Relaxed structures: Sn4Si7C

Biaxial strain was applied to Sn4Si7C in the (010) plane. Positive strain is tensile. Indices refer to the conventional cell of the ordered crystal (Pm). The atoms and the rest of the lattice relaxed, so that the only stress is the imposed one.

Sn4Si7C (Pm), unstable to distortion according to a learned potential, relaxed in PBEsol (VASP):
{"group": "Pm", "cell": {"a": 6.921, "b": 3.958, "c": 9.675, "beta": 90.59}, "sites": [["C", "1a", 0.7031, 0, 0.9129], ["Si", "1a", 0.6945, 0, 0.1098], ["Si", "1a", 0.955, 0, 0.2676], ["Si", "1a", 0.9587, 0, 0.5134], ["Si", "1b", 0.1479, 0.5, 0.921], ["Si", "1b", 0.5273, 0.5, 0.488], ["Si", "1b", 0.8087, 0.5, 0.8533], ["Si", "1b", 0.8203, 0.5, 0.6073], ["Sn", "1a", 0.3266, 0, 0.5654], ["Sn", "1a", 0.3751, 0, 0.8525], ["Sn", "1b", 0.1471, 0.5, 0.1835], ["Sn", "1b", 0.5356, 0.5, 0.2253]]}

Sn4Si7C (Pm), -2% biaxial strain in the (010) plane, relaxed in r2SCAN (VASP):
{"group": "Pm", "cell": {"a": 6.831, "b": 4.037, "c": 9.506, "beta": 90.62}, "sites": [["C", "1a", 0.7017, 0, 0.9138], ["Si", "1a", 0.6918, 0, 0.1125], ["Si", "1a", 0.9586, 0, 0.515], ["Si", "1a", 0.9593, 0, 0.2677], ["Si", "1b", 0.1505, 0.5, 0.9198], ["Si", "1b", 0.524, 0.5, 0.4884], ["Si", "1b", 0.8113, 0.5, 0.8518], ["Si", "1b", 0.8212, 0.5, 0.605], ["Sn", "1a", 0.3292, 0, 0.5642], ["Sn", "1a", 0.3723, 0, 0.8533], ["Sn", "1b", 0.144, 0.5, 0.1852], ["Sn", "1b", 0.5361, 0.5, 0.2234]]}

Sn4Si7C (Pm), -2% biaxial strain in the (010) plane, relaxed in PBEsol (VASP):
{"group": "Pm", "cell": {"a": 6.783, "b": 4.023, "c": 9.482, "beta": 90.59}, "sites": [["C", "1a", 0.7059, 0, 0.9102], ["Si", "1a", 0.6937, 0, 0.1084], ["Si", "1a", 0.9546, 0, 0.5172], ["Si", "1a", 0.9562, 0, 0.2698], ["Si", "1b", 0.1509, 0.5, 0.9195], ["Si", "1b", 0.5247, 0.5, 0.4872], ["Si", "1b", 0.8071, 0.5, 0.8554], ["Si", "1b", 0.8203, 0.5, 0.6086], ["Sn", "1a", 0.3273, 0, 0.5629], ["Sn", "1a", 0.3756, 0, 0.8529], ["Sn", "1b", 0.1441, 0.5, 0.186], ["Sn", "1b", 0.5397, 0.5, 0.2219]]}

Sn4Si7C (Pm), -1% biaxial strain in the (010) plane, relaxed in r2SCAN (VASP):
{"group": "Pm", "cell": {"a": 6.901, "b": 4.006, "c": 9.604, "beta": 90.62}, "sites": [["C", "1a", 0.7008, 0, 0.915], ["Si", "1a", 0.6924, 0, 0.1131], ["Si", "1a", 0.9585, 0, 0.2668], ["Si", "1a", 0.9604, 0, 0.5133], ["Si", "1b", 0.1491, 0.5, 0.9203], ["Si", "1b", 0.5253, 0.5, 0.4886], ["Si", "1b", 0.8118, 0.5, 0.8511], ["Si", "1b", 0.821, 0.5, 0.6045], ["Sn", "1a", 0.3288, 0, 0.5654], ["Sn", "1a", 0.3724, 0, 0.8532], ["Sn", "1b", 0.1455, 0.5, 0.1838], ["Sn", "1b", 0.5341, 0.5, 0.2249]]}

Sn4Si7C (Pm), -1% biaxial strain in the (010) plane, relaxed in PBEsol (VASP):
{"group": "Pm", "cell": {"a": 6.852, "b": 3.988, "c": 9.579, "beta": 90.59}, "sites": [["C", "1a", 0.7043, 0, 0.9116], ["Si", "1a", 0.694, 0, 0.109], ["Si", "1a", 0.9553, 0, 0.2687], ["Si", "1a", 0.957, 0, 0.5151], ["Si", "1b", 0.1493, 0.5, 0.9203], ["Si", "1b", 0.5263, 0.5, 0.4877], ["Si", "1b", 0.8079, 0.5, 0.8543], ["Si", "1b", 0.8205, 0.5, 0.608], ["Sn", "1a", 0.327, 0, 0.5642], ["Sn", "1a", 0.3754, 0, 0.8526], ["Sn", "1b", 0.1456, 0.5, 0.1847], ["Sn", "1b", 0.5374, 0.5, 0.2238]]}

Sn4Si7C (Pm), +1% biaxial strain in the (010) plane, relaxed in r2SCAN (VASP):
{"group": "Pm", "cell": {"a": 7.04, "b": 3.951, "c": 9.798, "beta": 90.62}, "sites": [["C", "1a", 0.6992, 0, 0.9172], ["Si", "1a", 0.6937, 0, 0.1141], ["Si", "1a", 0.9575, 0, 0.265], ["Si", "1a", 0.9629, 0, 0.5104], ["Si", "1b", 0.1465, 0.5, 0.9215], ["Si", "1b", 0.5275, 0.5, 0.4891], ["Si", "1b", 0.8126, 0.5, 0.8503], ["Si", "1b", 0.8207, 0.5, 0.6036], ["Sn", "1a", 0.328, 0, 0.5672], ["Sn", "1a", 0.3718, 0, 0.8526], ["Sn", "1b", 0.1485, 0.5, 0.1815], ["Sn", "1b", 0.5311, 0.5, 0.2275]]}

Sn4Si7C (Pm), +1% biaxial strain in the (010) plane, relaxed in PBEsol (VASP):
{"group": "Pm", "cell": {"a": 6.99, "b": 3.93, "c": 9.772, "beta": 90.59}, "sites": [["C", "1a", 0.7021, 0, 0.9143], ["Si", "1a", 0.6951, 0, 0.1105], ["Si", "1a", 0.9548, 0, 0.2667], ["Si", "1a", 0.9602, 0, 0.5118], ["Si", "1b", 0.1468, 0.5, 0.9216], ["Si", "1b", 0.5281, 0.5, 0.4884], ["Si", "1b", 0.8094, 0.5, 0.8526], ["Si", "1b", 0.82, 0.5, 0.6066], ["Sn", "1a", 0.3262, 0, 0.5663], ["Sn", "1a", 0.3746, 0, 0.8523], ["Sn", "1b", 0.1486, 0.5, 0.1823], ["Sn", "1b", 0.5341, 0.5, 0.2267]]}

Sn4Si7C (Pm), +2% biaxial strain in the (010) plane, relaxed in r2SCAN (VASP):
{"group": "Pm", "cell": {"a": 7.11, "b": 3.93, "c": 9.895, "beta": 90.62}, "sites": [["C", "1a", 0.699, 0, 0.9184], ["Si", "1a", 0.6943, 0, 0.1146], ["Si", "1a", 0.9573, 0, 0.2644], ["Si", "1a", 0.964, 0, 0.5093], ["Si", "1b", 0.1455, 0.5, 0.9219], ["Si", "1b", 0.5282, 0.5, 0.4891], ["Si", "1b", 0.8129, 0.5, 0.8502], ["Si", "1b", 0.8204, 0.5, 0.6031], ["Sn", "1a", 0.3279, 0, 0.568], ["Sn", "1a", 0.3714, 0, 0.8525], ["Sn", "1b", 0.1493, 0.5, 0.1803], ["Sn", "1b", 0.5297, 0.5, 0.2283]]}

Sn4Si7C (Pm), +2% biaxial strain in the (010) plane, relaxed in PBEsol (VASP):
{"group": "Pm", "cell": {"a": 7.059, "b": 3.903, "c": 9.869, "beta": 90.59}, "sites": [["C", "1a", 0.7018, 0, 0.9155], ["Si", "1a", 0.696, 0, 0.111], ["Si", "1a", 0.9547, 0, 0.266], ["Si", "1a", 0.9615, 0, 0.5106], ["Si", "1b", 0.1452, 0.5, 0.922], ["Si", "1b", 0.5289, 0.5, 0.4885], ["Si", "1b", 0.81, 0.5, 0.852], ["Si", "1b", 0.8197, 0.5, 0.606], ["Sn", "1a", 0.3259, 0, 0.5675], ["Sn", "1a", 0.3743, 0, 0.8524], ["Sn", "1b", 0.1497, 0.5, 0.181], ["Sn", "1b", 0.5326, 0.5, 0.2276]]}

Sn4Si7C (Pm), +2% biaxial strain in the (010) plane, other dimensions held, relaxed in r2SCAN (VASP):
{"group": "Pm", "cell": {"a": 7.11, "b": 3.976, "c": 9.895, "beta": 90.62}, "sites": [["C", "1a", 0.6981, 0, 0.9187], ["Si", "1a", 0.6934, 0, 0.115], ["Si", "1a", 0.9584, 0, 0.264], ["Si", "1a", 0.964, 0, 0.5094], ["Si", "1b", 0.1461, 0.5, 0.9219], ["Si", "1b", 0.5275, 0.5, 0.4893], ["Si", "1b", 0.813, 0.5, 0.85], ["Si", "1b", 0.8208, 0.5, 0.6025], ["Sn", "1a", 0.329, 0, 0.5679], ["Sn", "1a", 0.3708, 0, 0.8529], ["Sn", "1b", 0.1486, 0.5, 0.1807], ["Sn", "1b", 0.5302, 0.5, 0.2279]]}

Sn4Si7C (Pm), +2% biaxial strain in the (010) plane, other dimensions held, relaxed in PBEsol (VASP):
{"group": "Pm", "cell": {"a": 7.059, "b": 3.958, "c": 9.869, "beta": 90.59}, "sites": [["C", "1a", 0.7013, 0, 0.9159], ["Si", "1a", 0.6949, 0, 0.1116], ["Si", "1a", 0.9562, 0, 0.2657], ["Si", "1a", 0.9613, 0, 0.5108], ["Si", "1b", 0.146, 0.5, 0.9218], ["Si", "1b", 0.5278, 0.5, 0.4885], ["Si", "1b", 0.8097, 0.5, 0.852], ["Si", "1b", 0.82, 0.5, 0.6053], ["Sn", "1a", 0.3272, 0, 0.5673], ["Sn", "1a", 0.3737, 0, 0.8529], ["Sn", "1b", 0.1489, 0.5, 0.1813], ["Sn", "1b", 0.5331, 0.5, 0.227]]}
